Relaxed structures: RuIr

Films of RuIr with (11-20) faces were cut to different thicknesses. Each has the bulk's composition, and bare surfaces. The in-plane lattice was held at the bulk's, and all atoms relaxed.

RuIr (P-6m2), relaxed in r2SCAN:
{"group": "P-6m2", "cell": {"a": 2.718, "c": 17.332}, "sites": [["Ir", "1e", "2/3", "1/3", 0], ["Ir", "1f", "2/3", "1/3", 0.5], ["Ir", "2g", 0, 0, 0.3707], ["Ru", "2g", 0, 0, 0.1264], ["Ru", "2i", "2/3", "1/3", 0.2462]]}

RuIr (P-6m2), relaxed in PBEsol:
{"group": "P-6m2", "cell": {"a": 2.707, "c": 17.271}, "sites": [["Ir", "1e", "2/3", "1/3", 0], ["Ir", "1f", "2/3", "1/3", 0.5], ["Ir", "2g", 0, 0, 0.3707], ["Ru", "2g", 0, 0, 0.1262], ["Ru", "2i", "2/3", "1/3", 0.2463]]}

The (11-20) surface of RuIr (P-6m2), 4.1 Å film, relaxed in r2SCAN:
24
Lattice="17.333 0 0 0 4.7082 0 0 0 15.7072" pbc="T T F"
Ir 6.479 0.943 6.609
Ir 10.854 0.943 6.609
Ru 2.189 0.966 6.633
Ru 15.144 0.966 6.633
Ir 0 2.188 6.614
Ru 4.293 2.174 6.635
Ir 8.667 2.201 6.596
Ru 13.04 2.174 6.635
Ru 2.175 3.32 7.854
Ir 6.469 3.314 7.854
Ir 10.864 3.314 7.854
Ru 15.158 3.32 7.854
Ir 0 4.525 7.854
Ru 4.304 4.529 7.854
Ir 8.667 4.538 7.854
Ru 13.029 4.529 7.854
Ir 6.479 0.943 9.098
Ir 10.854 0.943 9.098
Ru 2.189 0.966 9.074
Ru 15.144 0.966 9.074
Ir 0 2.188 9.093
Ru 4.293 2.174 9.072
Ir 8.667 2.201 9.112
Ru 13.04 2.174 9.072

The (11-20) surface of RuIr (P-6m2), 4.1 Å film, relaxed in PBEsol:
24
Lattice="17.2708 0 0 0 4.6889 0 0 0 15.7072" pbc="T T F"
Ru 2.173 0.931 6.634
Ir 6.448 0.943 6.61
Ir 10.823 0.943 6.61
Ru 15.098 0.931 6.634
Ir 0 2.188 6.609
Ru 4.273 2.187 6.639
Ir 8.635 2.196 6.599
Ru 12.997 2.187 6.639
Ru 2.164 3.267 7.854
Ir 6.44 3.298 7.854
Ir 10.831 3.298 7.854
Ru 15.107 3.267 7.854
Ir 0 4.525 7.854
Ru 4.274 4.533 7.854
Ir 8.635 4.531 7.854
Ru 12.997 4.533 7.854
Ru 2.173 0.931 9.073
Ir 6.448 0.943 9.097
Ir 10.823 0.943 9.097
Ru 15.098 0.931 9.073
Ir 0 2.188 9.098
Ru 4.273 2.187 9.069
Ir 8.635 2.196 9.108
Ru 12.997 2.187 9.069

The (11-20) surface of RuIr (P-6m2), 5.4 Å film, relaxed in r2SCAN:
32
Lattice="17.333 0 0 0 4.7082 0 0 0 17.0608" pbc="T T F"
Ru 2.199 0.93 6.639
Ir 6.458 0.884 6.631
Ir 10.875 0.884 6.631
Ru 15.134 0.93 6.639
Ir 0 2.249 6.622
Ru 4.269 2.21 6.622
Ru 13.064 2.21 6.622
Ir 8.667 2.259 6.603
Ir 6.455 3.236 7.823
Ir 10.878 3.236 7.823
Ir 0 4.603 7.831
Ir 8.667 4.597 7.846
Ru 2.184 3.25 7.852
Ru 15.149 3.25 7.852
Ru 4.294 4.607 7.87
Ru 13.039 4.607 7.87
Ru 2.184 0.896 9.209
Ir 6.455 0.881 9.238
Ir 10.878 0.881 9.238
Ru 15.149 0.896 9.209
Ir 0 2.248 9.23
Ir 8.667 2.243 9.214
Ru 4.294 2.253 9.191
Ru 13.039 2.253 9.191
Ir 6.458 3.239 10.43
Ir 10.875 3.239 10.43
Ru 2.199 3.284 10.422
Ru 15.134 3.284 10.422
Ir 0 4.603 10.439
Ru 4.269 4.564 10.438
Ru 13.064 4.564 10.438
Ir 8.667 4.614 10.458

The (11-20) surface of RuIr (P-6m2), 5.4 Å film, relaxed in PBEsol:
32
Lattice="17.2708 0 0 0 4.6889 0 0 0 17.0608" pbc="T T F"
Ru 2.188 0.905 6.641
Ir 6.433 0.868 6.63
Ir 10.838 0.868 6.63
Ru 15.083 0.905 6.641
Ru 4.257 2.227 6.628
Ir 8.635 2.249 6.619
Ru 13.014 2.227 6.628
Ir 0 2.257 6.627
Ir 6.429 3.208 7.822
Ir 10.842 3.208 7.822
Ir 0 4.603 7.825
Ir 8.635 4.587 7.83
Ru 2.173 3.222 7.852
Ru 15.097 3.222 7.852
Ru 4.276 4.605 7.865
Ru 12.995 4.605 7.865
Ru 2.173 0.877 9.209
Ir 6.429 0.863 9.239
Ir 10.842 0.863 9.239
Ru 15.097 0.877 9.209
Ir 8.635 2.242 9.231
Ir 0 2.258 9.235
Ru 4.276 2.26 9.196
Ru 12.995 2.26 9.196
Ru 2.188 3.25 10.419
Ir 6.433 3.213 10.431
Ir 10.838 3.213 10.431
Ru 15.083 3.25 10.419
Ir 0 4.602 10.434
Ru 4.257 4.572 10.432
Ir 8.635 4.593 10.442
Ru 13.014 4.572 10.432

The (11-20) surface of RuIr (P-6m2), 6.8 Å film, relaxed in r2SCAN:
40
Lattice="17.333 0 0 0 4.7082 0 0 0 18.4144" pbc="T T F"
Ru 2.209 0.865 6.627
Ir 6.451 0.855 6.627
Ir 10.882 0.855 6.627
Ru 15.124 0.865 6.627
Ir 0 2.279 6.642
Ru 4.271 2.291 6.615
Ir 8.667 2.272 6.615
Ru 13.062 2.291 6.615
Ru 2.184 3.219 7.844
Ir 6.449 3.211 7.8
Ir 10.884 3.211 7.8
Ru 15.149 3.219 7.844
Ir 0 4.63 7.824
Ru 4.29 4.638 7.845
Ir 8.667 4.617 7.774
Ru 13.043 4.638 7.845
Ru 2.203 0.795 9.207
Ir 6.457 0.782 9.207
Ir 10.876 0.782 9.207
Ru 15.13 0.795 9.207
Ir 0 2.317 9.207
Ru 4.284 2.353 9.207
Ir 8.667 2.359 9.207
Ru 13.049 2.353 9.207
Ru 2.184 3.219 10.571
Ir 6.449 3.211 10.614
Ir 10.884 3.211 10.614
Ru 15.149 3.219 10.571
Ir 0 4.63 10.591
Ru 4.29 4.638 10.57
Ir 8.667 4.617 10.641
Ru 13.043 4.638 10.57
Ru 2.209 0.865 11.787
Ir 6.451 0.855 11.787
Ir 10.882 0.855 11.787
Ru 15.124 0.865 11.787
Ir 0 2.279 11.772
Ru 4.271 2.291 11.8
Ir 8.667 2.272 11.799
Ru 13.062 2.291 11.8

The (11-20) surface of RuIr (P-6m2), 6.8 Å film, relaxed in PBEsol:
40
Lattice="17.2708 0 0 0 4.6889 0 0 0 18.4144" pbc="T T F"
Ru 2.189 0.838 6.634
Ru 15.082 0.838 6.634
Ir 6.428 0.855 6.632
Ir 10.843 0.855 6.632
Ir 0 2.266 6.646
Ru 4.263 2.3 6.623
Ir 8.635 2.266 6.625
Ru 13.008 2.3 6.623
Ru 2.179 3.187 7.849
Ir 6.423 3.199 7.813
Ir 10.848 3.199 7.813
Ru 15.091 3.187 7.849
Ir 0 4.607 7.832
Ru 4.268 4.633 7.848
Ir 8.635 4.607 7.788
Ru 13.003 4.633 7.848
Ru 2.188 0.784 9.207
Ir 6.43 0.788 9.207
Ir 10.841 0.788 9.207
Ru 15.083 0.784 9.207
Ir 0 2.302 9.207
Ru 4.267 2.348 9.207
Ir 8.635 2.348 9.207
Ru 13.004 2.348 9.207
Ru 2.179 3.187 10.566
Ir 6.423 3.199 10.601
Ir 10.848 3.199 10.601
Ru 15.091 3.187 10.566
Ir 0 4.607 10.583
Ru 4.268 4.633 10.566
Ir 8.635 4.607 10.626
Ru 13.003 4.633 10.566
Ru 2.189 0.838 11.78
Ru 15.082 0.838 11.78
Ir 6.428 0.855 11.782
Ir 10.843 0.855 11.782
Ir 0 2.266 11.768
Ru 4.263 2.3 11.791
Ir 8.635 2.266 11.789
Ru 13.008 2.3 11.791
